Computed properties of La2Pd4Al3Si (P-4m2)

La2Pd4Al3Si was modelled from La2Pd4Ga3Si (P-4m2) by replacing Ga by Al.

r2SCAN: meta-GGA DFT (our DFT code), gave the structure
HISS: hybrid DFT (our DFT code), relaxed for itself
PBEsol: plane-wave DFT (our DFT code), relaxed for itself
SevenNet-0: machine-learned potential, relaxed for itself

Computing times, on virtual CPUs of a shared Intel Xeon server
Method | k-points | One run
r2SCAN (our DFT code) | 7×7×3 | 95 s on 1 CPU
PBEsol (our DFT code) | 7×7×3 | 50 s on 1 CPU
MS-PBEl (VASP) | 7×7×3 | not given
r2SCAN+SOC (our DFT code) | 7×7×3 | 4.4 min on 1 CPU
HISS (our DFT code) | 7×7×3 | 4.1 min on 4 CPUs
SevenNet-0 | n/a | under 1 s on 1 CPU
One run is the wall time to compute the 10-atom cell from scratch, at fixed geometry with those k-points, plus any analysis of its bands, orbitals and charges, which differs between methods.

HISS tends to make a metal's bands too wide and its moments too large, so a GGA is often nearer to measurement. HISS is a doubly range-separated hybrid on PBE, with exact exchange only at middle range. The density of states is a broadened average over interpolated bands, and can be 20% or more from the value at the Fermi level itself.

Tetragonal, P-4m2 (No. 115), with a = 4.384 Å, c = 10.077 Å
Si 1d (0, 0, 1/2)
Al 1c (1/2, 1/2, 1/2), 2g (1/2, 0, 0.1234)
Pd 1a (0, 0, 0), 1b (1/2, 1/2, 0), 2g (1/2, 0, 0.3771)
La 2g (0, 1/2, 0.2549)

Property | Method and value
Formation energy (eV/atom) | r2SCAN gives −0.897, PBEsol gives −0.871, SevenNet-0 gives −0.876
Volume per atom (Å³) | r2SCAN gives 19.37, HISS gives 19.31, PBEsol gives 18.89, SevenNet-0 gives 19.69
Bulk modulus (GPa) | r2SCAN gives 108, PBEsol gives 112, SevenNet-0 gives 97
Density of states at E_F (states/eV per atom) | r2SCAN gives 0.58, HISS gives 0.45, PBEsol gives 0.65
Shear modulus (GPa) | r2SCAN gives 20, SevenNet-0 gives 15
Debye temperature from elasticity (K) | r2SCAN gives 215, SevenNet-0 gives 185
Highest phonon at Γ (cm⁻¹) | PBEsol gives 303, SevenNet-0 gives 266

It has no band gap in r2SCAN. It has none in HISS either. With 9×9×4 k-points in place of 7×7×3, r2SCAN gives a density of states at E_F of 0.63 states/eV per atom.

At 0 K, PBEsol finds no imaginary vibration at the zone centre, though SevenNet-0 finds a vibration that is very soft or unstable.